Computed properties of Ge2Sb2S5 (P-3m1)

This crystal was built from Ge2Ga2Te5 (P-3m1; itself made from Ge2Sb2Te5 by substitution) by replacing Te by S, then replacing Ga by Sb.

How was it computed?
rev-vdW-DF2: plane-wave DFT (VASP), gave the structure
HSE06: hybrid DFT (VASP), at the rev-vdW-DF2 geometry
r2SCAN: meta-GGA DFT (GPAW), at the rev-vdW-DF2 geometry
LDA: plane-wave DFT (GPAW), relaxed for itself

Computing times, on virtual CPUs of a shared server
Method | k-points | One run
rev-vdW-DF2 (VASP) | 10×10×2 | not given
LDA (GPAW) | 10×10×2 | 1.9 min on 2 CPUs
r2SCAN (GPAW) | 10×10×2 | 8.5 min on 8 CPUs
HSE06 (VASP) | 5×5×1 | not given
One run is the wall time to compute the 9-atom cell from scratch, at fixed geometry with those k-points, plus any analysis of its bands, orbitals and charges, which differs between methods.

The formation energy's elemental references include the S8 molecule.

Where are the atoms?
The crystal is trigonal (P-3m1). Its primitive cell in POSCAR format:
Ge2Sb2S5
1.0
3.874 0 0
-1.937 3.355 0
0 0 15.4759
Sb Ge S
2 2 5
Direct
0 0 0.6811
0 0 0.3189
0.3333 0.6667 0.8992
0.6667 0.3333 0.1008
0 0 0
0.6667 0.3333 0.8004
0.3333 0.6667 0.1996
0.3333 0.6667 0.5871
0.6667 0.3333 0.4129

Ge has 6 S at 2.71 to 2.73 Å; Sb has 6 S at 2.67 to 2.90 Å.

What does the calculation predict?
Band gap (eV): rev-vdW-DF2 gives 0.38, HSE06 gives 0.69, r2SCAN gives 0.50, LDA gives 0.10
Formation energy (eV/atom): rev-vdW-DF2 gives −0.354, LDA gives −0.352
Volume per atom (Å³): rev-vdW-DF2 gives 22.35, LDA gives 20.87
Harmonic-mean electron mass (m_e): rev-vdW-DF2 gives 0.213
Harmonic-mean hole mass (m_e): rev-vdW-DF2 gives 0.36

In rev-vdW-DF2 the gap is direct; the valence edge is mainly S p; the conduction edge is mainly Ge p, S s and Sb p.